Relaxed structures: Cd3Hg2Se5

In Cd3Hg2Se5, every Hg atom was replaced by Be, Mg or Pb. Each began in the structure of Cd3Hg2Se5, and the atoms and the lattice relaxed within its symmetry.

Cd3Hg2Se5 (Imm2), relaxed in HSE06 (VASP):
{"group": "Imm2", "cell": {"a": 4.361, "b": 21.797, "c": 6.154}, "sites": [["Cd", "2b", 0, 0.5, 0.0001], ["Cd", "4d", 0, 0.2999, 0.0004], ["Hg", "4d", 0, 0.1002, 0.9997], ["Se", "2a", 0, 0, 0.7484], ["Se", "4d", 0, 0.2005, 0.7486], ["Se", "4d", 0, 0.3999, 0.7519]]}

Cd3Hg2Se5 (Imm2), relaxed in PBEsol (VASP):
{"group": "Imm2", "cell": {"a": 4.328, "b": 21.616, "c": 6.103}, "sites": [["Cd", "2a", 0, 0, 0.0005], ["Cd", "4d", 0, 0.2001, 0.0003], ["Hg", "4d", 0, 0.3996, 0.9998], ["Se", "2b", 0, 0.5, 0.7479], ["Se", "4d", 0, 0.1, 0.7529], ["Se", "4d", 0, 0.2993, 0.7478]]}

Cd3Hg2Se5 (Imm2), relaxed in vdW-DF-cx (SIESTA):
{"group": "Imm2", "cell": {"a": 4.337, "b": 21.624, "c": 6.082}, "sites": [["Cd", "2a", 0, 0, 0.0024], ["Cd", "4d", 0, 0.2004, 0.9985], ["Hg", "4d", 0, 0.3993, 0.0015], ["Se", "2b", 0, 0.5, 0.7502], ["Se", "4d", 0, 0.0999, 0.7522], ["Se", "4d", 0, 0.2996, 0.7465]]}

Cd3Be2Se5 (Imm2), relaxed in PBEsol (VASP):
{"group": "Imm2", "cell": {"a": 3.96, "b": 19.958, "c": 5.839}, "sites": [["Be", "4d", 0, 0.0948, 0.9998], ["Cd", "2b", 0, 0.5, 0.9994], ["Cd", "4d", 0, 0.3019, 0.9942], ["Se", "2a", 0, 0, 0.7952], ["Se", "4d", 0, 0.1861, 0.783], ["Se", "4d", 0, 0.401, 0.7007]]}

Cd3Mg2Se5 (Imm2), relaxed in HSE06 (VASP):
{"group": "Imm2", "cell": {"a": 4.295, "b": 21.457, "c": 6.048}, "sites": [["Cd", "2a", 0, 0, 0.0001], ["Cd", "4d", 0, 0.1993, 0.9991], ["Mg", "4d", 0, 0.401, 0.0011], ["Se", "2b", 0, 0.5, 0.7599], ["Se", "4d", 0, 0.0997, 0.7375], ["Se", "4d", 0, 0.3028, 0.7574]]}

Cd3Mg2Se5 (Imm2), relaxed in PBEsol (VASP):
{"group": "Imm2", "cell": {"a": 4.275, "b": 21.332, "c": 6.002}, "sites": [["Cd", "2b", 0, 0.5, 0.0004], ["Cd", "4d", 0, 0.3005, 0.999], ["Mg", "4d", 0, 0.0992, 0.0014], ["Se", "2a", 0, 0, 0.7582], ["Se", "4d", 0, 0.1977, 0.7557], ["Se", "4d", 0, 0.4003, 0.7397]]}

Cd3Mg2Se5 (Imm2), relaxed in r2SCAN (VASP):
{"group": "Imm2", "cell": {"a": 4.291, "b": 21.43, "c": 6.038}, "sites": [["Cd", "2b", 0, 0.5, 0.9996], ["Cd", "4d", 0, 0.3005, 0.0014], ["Mg", "4d", 0, 0.0989, 0.9986], ["Se", "2a", 0, 0, 0.2394], ["Se", "4d", 0, 0.197, 0.2426], ["Se", "4d", 0, 0.4003, 0.2629]]}

Cd3Pb2Se5 (Imm2), unstable to distortion according to a learned potential, relaxed in PBEsol (VASP):
{"group": "Imm2", "cell": {"a": 4.395, "b": 22.176, "c": 6.512}, "sites": [["Cd", "2b", 0, 0.5, 0.0445], ["Cd", "4d", 0, 0.2963, 0.9663], ["Pb", "4d", 0, 0.1105, 0.0138], ["Se", "2a", 0, 0, 0.7767], ["Se", "4d", 0, 0.2105, 0.6881], ["Se", "4d", 0, 0.4058, 0.7963]]}

Cd3Pb2Se5 (Imm2), unstable to distortion according to a learned potential, relaxed in r2SCAN (VASP):
{"group": "Imm2", "cell": {"a": 4.42, "b": 22.268, "c": 6.592}, "sites": [["Cd", "2b", 0, 0.5, 0.9517], ["Cd", "4d", 0, 0.2965, 0.036], ["Pb", "4d", 0, 0.1111, 0.9837], ["Se", "2a", 0, 0, 0.2183], ["Se", "4d", 0, 0.2113, 0.3164], ["Se", "4d", 0, 0.4067, 0.2039]]}

Cd3Pb2Se5 (Imm2), unstable to distortion according to a learned potential, relaxed in vdW-DF-cx (SIESTA) (doubtful: it relaxed to a cell whose proportions differ from the given one's by over 8%):
{"group": "Imm2", "cell": {"a": 4.392, "b": 21.346, "c": 6.676}, "sites": [["Cd", "2b", 0, 0.5, 0.0724], ["Cd", "4d", 0, 0.2978, 0.9528], ["Pb", "4d", 0, 0.1184, 0.0254], ["Se", "2a", 0, 0, 0.7999], ["Se", "4d", 0, 0.212, 0.6678], ["Se", "4d", 0, 0.4112, 0.7928]]}

Cd3Pb2Se5 (Imm2), held on the lattice of Cd3Hg2Se5, relaxed in HSE06 (VASP):
{"group": "Imm2", "cell": {"a": 4.361, "b": 21.797, "c": 6.154}, "sites": [["Cd", "2a", 0, 0, 0.086], ["Cd", "4d", 0, 0.2005, 0.9405], ["Pb", "4d", 0, 0.3831, 0.0257], ["Se", "2b", 0, 0.5, 0.8204], ["Se", "4d", 0, 0.0874, 0.7964], ["Se", "4d", 0, 0.2886, 0.6591]]}

Cd3Pb2Se5 (Imm2), held on the lattice of Cd3Hg2Se5, relaxed in PBEsol (VASP):
{"group": "Imm2", "cell": {"a": 4.328, "b": 21.616, "c": 6.103}, "sites": [["Cd", "2b", 0, 0.5, 0.9008], ["Cd", "4d", 0, 0.3002, 0.071], ["Pb", "4d", 0, 0.1196, 0.9695], ["Se", "2a", 0, 0, 0.1671], ["Se", "4d", 0, 0.2103, 0.3476], ["Se", "4d", 0, 0.4148, 0.203]]}

Cd3Pb2Se5 (Imm2), held on the lattice of Cd3Hg2Se5, relaxed in r2SCAN (VASP):
{"group": "Imm2", "cell": {"a": 4.362, "b": 21.788, "c": 6.148}, "sites": [["Cd", "2a", 0, 0, 0.0912], ["Cd", "4d", 0, 0.1999, 0.9375], ["Pb", "4d", 0, 0.3818, 0.0268], ["Se", "2b", 0, 0.5, 0.8249], ["Se", "4d", 0, 0.0865, 0.7969], ["Se", "4d", 0, 0.2881, 0.6558]]}
